Relaxed structures: Sn3SSe3Te2

The S and Te atoms of Sn3SSe3Te2 were arranged in different patterns on the sites that they share. All patterns used one cell of 18 atoms with 6 of these sites, and the atoms and the lattice relaxed.

Sn3SSe3Te2 (P3m1), P3m1 order with 25% unlike pairs, relaxed in r2SCAN+D3(BJ) (VASP):
{"group": "P3m1", "cell": {"a": 3.885, "c": 19.1}, "sites": [["S", "1a", 0, 0, 0.2548], ["Se", "1a", 0, 0, 0.9121], ["Se", "1b", "1/3", "2/3", 0.4093], ["Se", "1b", "1/3", "2/3", 0.7571], ["Sn", "1c", "2/3", "1/3", 0.3282], ["Sn", "1c", "2/3", "1/3", 0.6753], ["Sn", "1c", "2/3", "1/3", 0.994], ["Te", "1a", 0, 0, 0.579], ["Te", "1b", "1/3", "2/3", 0.0902]]}

Sn3SSe3Te2 (P3m1), P3m1 order with 25% unlike pairs, relaxed in rev-vdW-DF2 (VASP):
{"group": "P3m1", "cell": {"a": 3.899, "c": 18.807}, "sites": [["S", "1b", "1/3", "2/3", 0.2513], ["Se", "1b", "1/3", "2/3", 0.908], ["Se", "1c", "2/3", "1/3", 0.4126], ["Se", "1c", "2/3", "1/3", 0.7615], ["Sn", "1a", 0, 0, 0.3279], ["Sn", "1a", 0, 0, 0.6764], ["Sn", "1a", 0, 0, 0.9931], ["Te", "1b", "1/3", "2/3", 0.5745], ["Te", "1c", "2/3", "1/3", 0.0947]]}

Sn3SSe3Te2 (P3m1), P3m1 order with 12% unlike pairs, relaxed in r2SCAN+D3(BJ) (VASP):
{"group": "P3m1", "cell": {"a": 3.887, "c": 38.114}, "sites": [["S", "1b", "1/3", "2/3", 0.2022], ["S", "1c", "2/3", "1/3", 0.9677], ["Se", "1b", "1/3", "2/3", 0.045], ["Se", "1b", "1/3", "2/3", 0.5453], ["Se", "1c", "2/3", "1/3", 0.125], ["Se", "1c", "2/3", "1/3", 0.2781], ["Se", "1c", "2/3", "1/3", 0.6234], ["Se", "1c", "2/3", "1/3", 0.7964], ["Sn", "1a", 0, 0, 0.0046], ["Sn", "1a", 0, 0, 0.1656], ["Sn", "1a", 0, 0, 0.319], ["Sn", "1a", 0, 0, 0.5043], ["Sn", "1a", 0, 0, 0.6644], ["Sn", "1a", 0, 0, 0.8376], ["Te", "1b", "1/3", "2/3", 0.3673], ["Te", "1b", "1/3", "2/3", 0.7127], ["Te", "1b", "1/3", "2/3", 0.8856], ["Te", "1c", "2/3", "1/3", 0.456]]}

Sn3SSe3Te2 (P3m1), P3m1 order with 12% unlike pairs, relaxed in rev-vdW-DF2 (VASP):
{"group": "P3m1", "cell": {"a": 3.902, "c": 37.365}, "sites": [["S", "1b", "1/3", "2/3", 0.2043], ["S", "1c", "2/3", "1/3", 0.9665], ["Se", "1b", "1/3", "2/3", 0.0474], ["Se", "1b", "1/3", "2/3", 0.5472], ["Se", "1c", "2/3", "1/3", 0.1237], ["Se", "1c", "2/3", "1/3", 0.2767], ["Se", "1c", "2/3", "1/3", 0.6203], ["Se", "1c", "2/3", "1/3", 0.7936], ["Sn", "1a", 0, 0, 0.0051], ["Sn", "1a", 0, 0, 0.166], ["Sn", "1a", 0, 0, 0.3191], ["Sn", "1a", 0, 0, 0.5044], ["Sn", "1a", 0, 0, 0.6631], ["Sn", "1a", 0, 0, 0.8368], ["Te", "1b", "1/3", "2/3", 0.3709], ["Te", "1b", "1/3", "2/3", 0.7146], ["Te", "1b", "1/3", "2/3", 0.8877], ["Te", "1c", "2/3", "1/3", 0.4526]]}

Sn3SSe3Te2 (P3m1), P3m1 order with 0% unlike pairs, relaxed in r2SCAN+D3(BJ) (VASP):
{"group": "P3m1", "cell": {"a": 3.888, "c": 38.073}, "sites": [["S", "1b", "1/3", "2/3", 0.3812], ["S", "1c", "2/3", "1/3", 0.455], ["Se", "1b", "1/3", "2/3", 0.0519], ["Se", "1b", "1/3", "2/3", 0.5321], ["Se", "1c", "2/3", "1/3", 0.1296], ["Se", "1c", "2/3", "1/3", 0.304], ["Se", "1c", "2/3", "1/3", 0.6113], ["Se", "1c", "2/3", "1/3", 0.7841], ["Sn", "1a", 0, 0, 0.0109], ["Sn", "1a", 0, 0, 0.1706], ["Sn", "1a", 0, 0, 0.3448], ["Sn", "1a", 0, 0, 0.4916], ["Sn", "1a", 0, 0, 0.6524], ["Sn", "1a", 0, 0, 0.8253], ["Te", "1b", "1/3", "2/3", 0.2188], ["Te", "1b", "1/3", "2/3", 0.7006], ["Te", "1b", "1/3", "2/3", 0.8734], ["Te", "1c", "2/3", "1/3", 0.9625]]}

Sn3SSe3Te2 (P3m1), P3m1 order with 0% unlike pairs, relaxed in rev-vdW-DF2 (VASP):
{"group": "P3m1", "cell": {"a": 3.902, "c": 37.2}, "sites": [["S", "1b", "1/3", "2/3", 0.3837], ["S", "1c", "2/3", "1/3", 0.4533], ["Se", "1b", "1/3", "2/3", 0.053], ["Se", "1b", "1/3", "2/3", 0.5341], ["Se", "1c", "2/3", "1/3", 0.1262], ["Se", "1c", "2/3", "1/3", 0.3028], ["Se", "1c", "2/3", "1/3", 0.6095], ["Se", "1c", "2/3", "1/3", 0.7823], ["Sn", "1a", 0, 0, 0.01], ["Sn", "1a", 0, 0, 0.1692], ["Sn", "1a", 0, 0, 0.3456], ["Sn", "1a", 0, 0, 0.4915], ["Sn", "1a", 0, 0, 0.6524], ["Sn", "1a", 0, 0, 0.8258], ["Te", "1b", "1/3", "2/3", 0.2207], ["Te", "1b", "1/3", "2/3", 0.7041], ["Te", "1b", "1/3", "2/3", 0.8781], ["Te", "1c", "2/3", "1/3", 0.9576]]}
